TlAuI2 (C2/m)

The starting structure is a calculated one from the Alexandria database (agm003615507).

Structure relaxed by r2SCAN in our DFT code. Also run on that structure: the hybrid HSE06 (our DFT code) and mBJ (VASP). Relaxed separately: PBEsol (our DFT code).

Computing times, on virtual CPUs of a shared AMD EPYC server
Method | k-points | One run
r2SCAN (our DFT code) | 6×6×5 | 52 s on 1 CPU
PBEsol (our DFT code) | 6×6×5 | 24 s on 1 CPU
mBJ (VASP) | 6×6×5 | not given
SCAN+rVV10 (VASP) | 6×6×5 | not given
HSE06 (our DFT code) | 3×3×3 | 32 s on 1 CPU
DD-r2SCANH (our DFT code) | 3×3×3 | 51 s on 1 CPU
One run is the wall time to compute the 4-atom cell from scratch, at fixed geometry with those k-points, plus any analysis of its bands, orbitals and charges, which differs between methods. One run of DD-r2SCANH (our DFT code) leaves out the run for its permittivity.

Spin-orbit coupling is left out of the properties listed below, though the crystal holds I and Tl. The formation energy's elemental references include the I2 molecule.

The crystal is monoclinic (C2/m). Its primitive cell in JSON:
{"lattice_angstrom": [[-1.9748, -3.0951, -4.287], [-1.9748, 3.0951, -4.287], [6.376, 0.0, 0.0253]], "species": ["I", "I", "Au", "Tl"], "fractional": [[0.2962, 0.2962, 0.7578], [0.7038, 0.7038, 0.2422], [0.0, 0.0, 0.5], [0.0, 0.0, 0.0]]}

Band gap (eV): r2SCAN gives 2.07, HSE06 gives 2.41, PBEsol gives 1.43, mBJ gives 2.46
Formation energy (eV/atom): r2SCAN gives −0.507, PBEsol gives −0.408
Volume per atom (Å³): r2SCAN gives 42.22, PBEsol gives 39.00
Bulk modulus (GPa): PBEsol gives 10
Harmonic-mean electron mass (m_e): r2SCAN gives 0.523, mBJ gives 0.832
Harmonic-mean hole mass (m_e): r2SCAN gives 0.63, PBEsol gives 0.48, mBJ gives 0.66
Long-wavelength refractive index: r2SCAN gives 2.26, PBEsol gives 2.56
Shear modulus (GPa): PBEsol gives 4

In r2SCAN the gap is indirect; the valence edge is mainly I p and Tl s. r2SCAN+SOC in our DFT code has no result, as it relaxes the parent to another structure. The machine-learned potential MACE-MPA-0 has no result, as it relaxes the parent to another structure.

At 0 K, r2SCAN finds no imaginary vibration at the zone centre.